Relaxed structures: KNaPuCl6

In KNaPuCl6, every Pu atom was replaced by Ce, Th, U or Np. Each began in the structure of KNaPuCl6, and the atoms and the lattice relaxed within its symmetry.

KNaThCl6 (Cm), held on the lattice of KNaPuCl6, relaxed in PBEsol (VASP):
{"group": "Cm", "cell": {"a": 12.273, "b": 7.228, "c": 7.063, "beta": 123.85}, "sites": [["Cl", "2a", 0.2483, 0, 0.1371], ["Cl", "2a", 0.2588, 0.5, 0.9158], ["Cl", "4b", 0.0649, 0.2664, 0.3019], ["Cl", "4b", 0.4327, 0.2561, 0.6653], ["K", "2a", 0.2452, 0, 0.7124], ["Na", "2a", 0.2535, 0.5, 0.3041], ["Th", "2a", 0.4991, 0.5, 0.9963]]}
